Orthorhombic WMoSe6 from first principles

WMoSe6 was derived from WMoO6 (Cmmm; itself made from WO3 by substitution) by replacing O by Se.

Method
The DFT code relaxed the cell in PBE, with the DFT code's soft PAW datasets, plane waves to 420 eV, Gaussian smearing of 0.1 eV. That geometry also served for r2SCAN. A copy was also relaxed with the machine-learned potential PET-OMAD-S.

Computing times, on virtual CPUs of a shared Intel Xeon (Granite Rapids) server
Method | k-points | One run
PBE | 4×4×4 | 1.8 min on 8 CPUs
r2SCAN | 4×4×4 | 2.3 min on 4 CPUs
HSE06 | 3×3×2 | 6.9 min on 12 CPUs
PET-OMAD-S | n/a | under 1 s on 1 CPU
One run is the wall time to compute the 24-atom cell from scratch, at fixed geometry with those k-points, plus any analysis of its bands, orbitals and charges, which differs between methods.

A machine-learned potential finds that this structure, once disturbed, distorts and gains at least 213 meV per atom. The density of states is a broadened average over interpolated bands, and can be 20% or more from the value at the Fermi level itself.

Properties
Property | Method and value
Formation energy (eV/atom) | PBE gives 0.119
Volume per atom (Å³) | PBE gives 32.82, PET-OMAD-S gives 31.39
Density of states within 0.4 eV of E_F (states/eV per atom) | PBE gives 0.79, r2SCAN gives 0.72

It has no band gap in PBE, and the states at the Fermi level are mainly Se p and Mo d.

Stability
At 0 K, PET-OMAD-S finds it unstable, with imaginary vibration at the zone centre (down to 110i cm⁻¹). In PBE it is unstable against its elements.

Structure
data_WMoSe6
_symmetry_space_group_name_H-M 'Cmmm'
_symmetry_Int_Tables_number 65
_cell_length_a 9.606
_cell_length_b 16.661
_cell_length_c 9.843
_cell_angle_alpha 90
_cell_angle_beta 90
_cell_angle_gamma 90
loop_
_atom_site_label
_atom_site_fract_x
_atom_site_fract_y
_atom_site_fract_z
Se1 0.3145 0.1032 0
Se2 0 0.2156 0
Se3 0 0.5 0.2518
Se4 0.25 0.25 0.2497
Se5 0.3177 0.1076 0.5
Se6 0 0.2063 0.5
Mo1 0.25 0.25 0
Mo2 0 0.5 0.5
W1 0 0.5 0
W2 0.25 0.25 0.5